Relaxed structures: SnGeSi2O8

In SnGeSi2O8, every Ge atom was replaced by Ti, Zr or Hf. Each began in the structure of SnGeSi2O8, and the atoms and the lattice relaxed within its symmetry.

SnGeSi2O8 (Pm), relaxed in PBE (CP2K):
{"group": "Pm", "cell": {"a": 4.41, "b": 2.912, "c": 9.01, "beta": 90.2}, "sites": [["Ge", "1a", 0.001, 0, 0.3549], ["O", "1a", 0.2862, 0, 0.523], ["O", "1a", 0.3021, 0, 0.0291], ["O", "1a", 0.6799, 0, 0.2061], ["O", "1a", 0.7292, 0, 0.7434], ["O", "1b", 0.1771, 0.5, 0.8062], ["O", "1b", 0.2112, 0.5, 0.2605], ["O", "1b", 0.7993, 0.5, 0.9815], ["O", "1b", 0.8119, 0.5, 0.4508], ["Si", "1a", 0.0002, 0, 0.8933], ["Si", "1b", 0.4995, 0.5, 0.1176], ["Sn", "1b", 0.5023, 0.5, 0.6336]]}

TiSnSi2O8 (Pm), relaxed in PBEsol (VASP):
{"group": "Pm", "cell": {"a": 4.401, "b": 2.882, "c": 9.008, "beta": 90.03}, "sites": [["O", "1a", 0.2841, 0, 0.5274], ["O", "1a", 0.3038, 0, 0.0249], ["O", "1a", 0.682, 0, 0.2027], ["O", "1a", 0.7298, 0, 0.7455], ["O", "1b", 0.1772, 0.5, 0.805], ["O", "1b", 0.219, 0.5, 0.2569], ["O", "1b", 0.8017, 0.5, 0.981], ["O", "1b", 0.8034, 0.5, 0.4552], ["Si", "1a", 0.0009, 0, 0.893], ["Si", "1b", 0.4988, 0.5, 0.1147], ["Sn", "1b", 0.501, 0.5, 0.6377], ["Ti", "1a", 0.9982, 0, 0.3561]]}

TiSnSi2O8 (Pm), relaxed in r2SCAN (VASP):
{"group": "Pm", "cell": {"a": 4.395, "b": 2.882, "c": 8.986, "beta": 90.07}, "sites": [["O", "1a", 0.2865, 0, 0.5281], ["O", "1a", 0.3029, 0, 0.0243], ["O", "1a", 0.6809, 0, 0.2023], ["O", "1a", 0.7288, 0, 0.7461], ["O", "1b", 0.1765, 0.5, 0.8044], ["O", "1b", 0.2198, 0.5, 0.2562], ["O", "1b", 0.801, 0.5, 0.9809], ["O", "1b", 0.8033, 0.5, 0.4565], ["Si", "1a", 0.0006, 0, 0.8925], ["Si", "1b", 0.499, 0.5, 0.1141], ["Sn", "1b", 0.5015, 0.5, 0.6382], ["Ti", "1a", 0.9992, 0, 0.3563]]}

TiSnSi2O8 (Pm), relaxed in PBE (CP2K):
{"group": "Pm", "cell": {"a": 4.442, "b": 2.923, "c": 9.11, "beta": 90.16}, "sites": [["O", "1a", 0.2875, 0, 0.5283], ["O", "1a", 0.3019, 0, 0.0254], ["O", "1a", 0.6817, 0, 0.2017], ["O", "1a", 0.7297, 0, 0.7453], ["O", "1b", 0.1735, 0.5, 0.8068], ["O", "1b", 0.2213, 0.5, 0.2564], ["O", "1b", 0.799, 0.5, 0.981], ["O", "1b", 0.81, 0.5, 0.4531], ["Si", "1a", 0.9996, 0, 0.8939], ["Si", "1b", 0.4977, 0.5, 0.1148], ["Sn", "1b", 0.4996, 0.5, 0.6388], ["Ti", "1a", 0.9985, 0, 0.3546]]}

ZrSnSi2O8 (Pm), relaxed in r2SCAN (VASP):
{"group": "Pm", "cell": {"a": 4.449, "b": 2.974, "c": 9.143, "beta": 90.0}, "sites": [["O", "1a", 0.273, 0, 0.7512], ["O", "1a", 0.3247, 0, 0.1923], ["O", "1a", 0.7018, 0, 0.5398], ["O", "1a", 0.7023, 0, 0.0176], ["O", "1b", 0.2024, 0.5, 0.9783], ["O", "1b", 0.2042, 0.5, 0.468], ["O", "1b", 0.7667, 0.5, 0.2467], ["O", "1b", 0.8301, 0.5, 0.8043], ["Si", "1a", 0.0009, 0, 0.8912], ["Si", "1b", 0.501, 0.5, 0.1059], ["Sn", "1b", 0.4961, 0.5, 0.6476], ["Zr", "1a", 0.9968, 0, 0.357]]}

ZrSnSi2O8 (Pm), relaxed in PBE (CP2K):
{"group": "Pm", "cell": {"a": 4.493, "b": 3.024, "c": 9.259, "beta": 90.05}, "sites": [["O", "1a", 0.2955, 0, 0.0188], ["O", "1a", 0.2996, 0, 0.5395], ["O", "1a", 0.676, 0, 0.1916], ["O", "1a", 0.7284, 0, 0.7508], ["O", "1b", 0.1675, 0.5, 0.8067], ["O", "1b", 0.2344, 0.5, 0.2473], ["O", "1b", 0.7944, 0.5, 0.9783], ["O", "1b", 0.8024, 0.5, 0.4649], ["Si", "1a", 0.9982, 0, 0.8925], ["Si", "1b", 0.4981, 0.5, 0.1063], ["Sn", "1b", 0.5025, 0.5, 0.648], ["Zr", "1a", 0.003, 0, 0.3554]]}

HfSnSi2O8 (Pm), relaxed in r2SCAN (VASP):
{"group": "Pm", "cell": {"a": 4.44, "b": 2.963, "c": 9.092, "beta": 90.01}, "sites": [["Hf", "1a", 0.9966, 0, 0.357], ["O", "1a", 0.2732, 0, 0.7503], ["O", "1a", 0.3237, 0, 0.1946], ["O", "1a", 0.7016, 0, 0.0189], ["O", "1a", 0.7036, 0, 0.537], ["O", "1b", 0.2019, 0.5, 0.9789], ["O", "1b", 0.203, 0.5, 0.466], ["O", "1b", 0.7691, 0.5, 0.2489], ["O", "1b", 0.8293, 0.5, 0.8039], ["Si", "1a", 0.0008, 0, 0.8914], ["Si", "1b", 0.5011, 0.5, 0.1076], ["Sn", "1b", 0.496, 0.5, 0.6455]]}

HfSnSi2O8 (Pm), relaxed in PBE (CP2K):
{"group": "Pm", "cell": {"a": 4.478, "b": 3.009, "c": 9.192, "beta": 90.02}, "sites": [["Hf", "1a", 0.0032, 0, 0.3555], ["O", "1a", 0.2961, 0, 0.0206], ["O", "1a", 0.2972, 0, 0.5359], ["O", "1a", 0.6771, 0, 0.1947], ["O", "1a", 0.7283, 0, 0.7494], ["O", "1b", 0.169, 0.5, 0.8061], ["O", "1b", 0.2306, 0.5, 0.2503], ["O", "1b", 0.795, 0.5, 0.9791], ["O", "1b", 0.804, 0.5, 0.462], ["Si", "1a", 0.9985, 0, 0.8926], ["Si", "1b", 0.4978, 0.5, 0.1087], ["Sn", "1b", 0.5032, 0.5, 0.6451]]}

HfSnSi2O8 (Pm), held on the lattice of SnGeSi2O8, relaxed in PBEsol (VASP):
{"group": "Pm", "cell": {"a": 4.363, "b": 2.87, "c": 8.894, "beta": 90.09}, "sites": [["Hf", "1a", 0.0026, 0, 0.3574], ["O", "1a", 0.2727, 0, 0.5419], ["O", "1a", 0.3036, 0, 0.0201], ["O", "1a", 0.6839, 0, 0.1927], ["O", "1a", 0.7358, 0, 0.7479], ["O", "1b", 0.1787, 0.5, 0.8058], ["O", "1b", 0.2382, 0.5, 0.2511], ["O", "1b", 0.7731, 0.5, 0.4611], ["O", "1b", 0.8032, 0.5, 0.9777], ["Si", "1a", 0.0027, 0, 0.8919], ["Si", "1b", 0.5027, 0.5, 0.107], ["Sn", "1b", 0.5028, 0.5, 0.6454]]}

HfSnSi2O8 (Pm), held on the lattice of SnGeSi2O8, relaxed in r2SCAN (VASP):
{"group": "Pm", "cell": {"a": 4.356, "b": 2.865, "c": 8.866, "beta": 90.15}, "sites": [["Hf", "1a", 0.0032, 0, 0.3574], ["O", "1a", 0.2766, 0, 0.5413], ["O", "1a", 0.3036, 0, 0.0192], ["O", "1a", 0.6819, 0, 0.1932], ["O", "1a", 0.7335, 0, 0.7492], ["O", "1b", 0.1768, 0.5, 0.8048], ["O", "1b", 0.2372, 0.5, 0.2497], ["O", "1b", 0.7759, 0.5, 0.4627], ["O", "1b", 0.8032, 0.5, 0.9784], ["Si", "1a", 0.0024, 0, 0.8917], ["Si", "1b", 0.5025, 0.5, 0.1068], ["Sn", "1b", 0.5031, 0.5, 0.6457]]}

HfSnSi2O8 (Pm), held on the lattice of SnGeSi2O8, relaxed in PBE (CP2K):
{"group": "Pm", "cell": {"a": 4.41, "b": 2.912, "c": 9.01, "beta": 90.21}, "sites": [["Hf", "1a", 0.003, 0, 0.3565], ["O", "1a", 0.2808, 0, 0.5392], ["O", "1a", 0.3008, 0, 0.0208], ["O", "1a", 0.6815, 0, 0.1935], ["O", "1a", 0.7335, 0, 0.7479], ["O", "1b", 0.1748, 0.5, 0.8062], ["O", "1b", 0.2351, 0.5, 0.2513], ["O", "1b", 0.7862, 0.5, 0.4611], ["O", "1b", 0.8001, 0.5, 0.9781], ["Si", "1a", 0.0009, 0, 0.8924], ["Si", "1b", 0.5007, 0.5, 0.108], ["Sn", "1b", 0.5025, 0.5, 0.6449]]}
